Tetragonal HfZr2Pt4As4 from first principles

HfZr2Pt4As4 was built from HfZr2Pt4Sb4 (I-42m) by replacing Sb by As.

HSE06: hybrid DFT (VASP), gave the structure
r2SCAN: meta-GGA DFT (VASP), relaxed for itself
PET-OMAD-S: machine-learned potential, relaxed for itself
HLE17: meta-GGA DFT (VASP), at the HSE06 geometry

Computing times, on virtual CPUs of a shared Intel Xeon server
Method | k-points | One run
HSE06 (VASP) | 3×3×3 | 6.6 min on 16 CPUs
r2SCAN (VASP) | 6×6×6 | 4.7 min on 2 CPUs
HLE17 (VASP) | 6×6×6 | 13 min on 2 CPUs
HSEsol (VASP) | 3×3×3 | 4.4 min on 16 CPUs
PET-OMAD-S | n/a | under 1 s on 1 CPU
One run is the wall time to compute the 11-atom cell from scratch, at fixed geometry with those k-points, plus any analysis of its bands, orbitals and charges, which differs between methods. Semilocal runs correct the energies, forces and stresses of HSE06 (VASP) for a coarse k-mesh, and a single run's time leaves them out.

Spin-orbit coupling is left out of the properties listed below, though the crystal holds Pt. HLE17 is the meta-GGA TPSS with its exchange raised by a quarter and its correlation halved, for band gaps. The HSE06 k-mesh is coarse, which can put its gap about 0.05 eV off.

The crystal is tetragonal (I-42m). Its primitive cell in fractional coordinates:
a, b, c = 7.405, 7.405, 7.405 Å; α, β, γ = 131.18°, 131.18°, 71.53°
Zr 0.25 0.75 0.5
Zr 0.75 0.25 0.5
As 0 0.5 0.5
As 0.5 0 0.5
As 0.2591 0.2591 0
As 0.7409 0.7409 0
Hf 0 0 0
Pt 0.8845 0.3698 0
Pt 0.6302 0.6302 0.5147
Pt 0.3698 0.8845 0
Pt 0.1155 0.1155 0.4853

At 0 K, PET-OMAD-S finds no imaginary vibration at the zone centre.

Property | Method and value
Band gap (eV) | HSE06 gives 0.92, r2SCAN gives 0.45, HLE17 gives 0.49
Formation energy (eV/atom) | HSE06 gives −1.021, r2SCAN gives −0.934, PET-OMAD-S gives −0.763
Volume per atom (Å³) | HSE06 gives 20.47, r2SCAN gives 20.74, PET-OMAD-S gives 20.44
Bulk modulus (GPa) | PET-OMAD-S gives 112
Harmonic-mean electron mass (m_e) | r2SCAN gives 0.138, HLE17 gives 0.155
Harmonic-mean hole mass (m_e) | r2SCAN gives 0.26, HLE17 gives 0.37

In HSE06 the gap is direct; the valence edge is mainly Zr d, Pt p and Pt d; the conduction edge is mainly As s and Pt s.